Relaxed structures: Sc5InN6

In Sc5InN6, one N atom in 12 (next to 1 In and 5 Sc) was replaced by C, Si or S. All runs used one cell of 24 atoms, in which the atoms and the lattice relaxed.

Sc5InN6 (C2/m), relaxed in PBEsol:
{"group": "C2/m", "cell": {"a": 16.48, "b": 3.188, "c": 5.508, "beta": 109.27}, "sites": [["In", "2b", 0, 0.5, 0], ["N", "4i", 0.0852, 0.5, 0.4295], ["N", "4i", 0.0874, 0, 0.914], ["N", "4i", 0.2487, 0.5, 0.2515], ["Sc", "2c", 0, 0, 0.5], ["Sc", "4i", 0.167, 0.5, 0.834], ["Sc", "4i", 0.1673, 0, 0.3347]]}

C substituting for N (next to 1 In and 5 Sc) in Sc5InN6 (C2/m), 1 in 12, relaxed in PBEsol:
24
Lattice="1.8326 -3.2032 -5.1952 1.8343 3.2011 -5.1934 6.4466 -1.5978 5.2044" pbc="T T T"
Sc 2.757 0.012 -7.778
N 3.725 -1.602 -6.526
N 6.442 -0.003 -6.47
Sc 7.338 -1.589 -5.204
Sc 4.592 -0.002 -5.178
N 5.497 -1.593 -3.915
N 5.492 1.594 -3.916
N 2.832 -3.189 -3.826
N 2.83 -0.014 -3.826
N 8.236 0 -3.85
Sc 6.417 -3.201 -2.594
Sc 3.68 -1.596 -2.594
Sc 0.919 -0.014 -2.58
Sc 6.437 0 -2.599
Sc 3.678 1.598 -2.596
N 7.313 -1.605 -1.368
N 1.879 -1.6 -1.321
N 4.61 0 -1.282
In 8.276 -3.201 0.004
Sc 5.504 -1.609 -0.009
Sc 2.771 0.003 0.013
In 8.252 0.004 0.037
C 6.404 0 1.341
N 5.48 -1.593 3.826

Si substituting for N (next to 1 In and 5 Sc) in Sc5InN6 (C2/m), 1 in 12, relaxed in PBEsol:
24
Lattice="1.8314 -3.2394 -5.2662 1.8337 3.2513 -5.2726 6.6092 -1.6255 5.3401" pbc="T T T"
Sc 2.824 0.093 -7.786
N 3.757 -1.614 -6.559
N 6.486 0.004 -6.55
Sc 7.334 -1.53 -5.331
In 2.007 1.646 -5.287
Sc 4.625 -0.025 -5.185
N 5.55 1.613 -3.954
N 5.571 -1.601 -3.947
N 2.902 -0.027 -3.857
N 8.381 0.008 -3.861
N 2.912 -3.203 -3.846
Sc 3.734 -1.592 -2.635
Sc 6.573 -0.002 -2.581
Sc 3.7 1.599 -2.628
Sc 6.389 -3.248 -2.544
Sc 0.966 -0.083 -2.5
N 7.449 -1.639 -1.377
N 1.945 -1.62 -1.314
N 4.664 0.006 -1.298
Sc 5.481 -1.711 -0.055
In 8.385 -3.235 0.062
Sc 2.845 0.03 0.069
Si 6.588 -0.003 1.35
N 5.615 -1.604 3.892

S substituting for N (next to 1 In and 5 Sc) in Sc5InN6 (C2/m), 1 in 12, relaxed in PBEsol:
24
Lattice="1.8761 -3.2253 -5.2555 1.8746 3.2295 -5.2586 6.5126 -1.6177 5.2396" pbc="T T T"
Sc 2.889 0.091 -7.801
N 3.798 -1.61 -6.592
N 6.514 0 -6.584
Sc 7.375 -1.527 -5.34
In 2.037 1.621 -5.344
Sc 4.672 -0.023 -5.238
N 5.584 -1.609 -3.962
N 5.579 1.612 -3.965
N 2.845 -3.222 -3.894
N 2.848 -0.001 -3.898
N 8.343 0 -3.902
Sc 3.76 -1.593 -2.665
Sc 3.71 1.596 -2.652
Sc 6.393 -3.232 -2.574
Sc 6.534 0.001 -2.632
Sc 1.002 -0.085 -2.535
N 1.969 -1.613 -1.358
N 7.416 -1.618 -1.375
N 7.413 1.616 -1.379
N 4.649 0 -1.322
Sc 5.486 -1.702 -0.077
In 8.354 -3.23 -0.015
Sc 2.845 0.018 0.006
S 6.51 -0.004 1.305
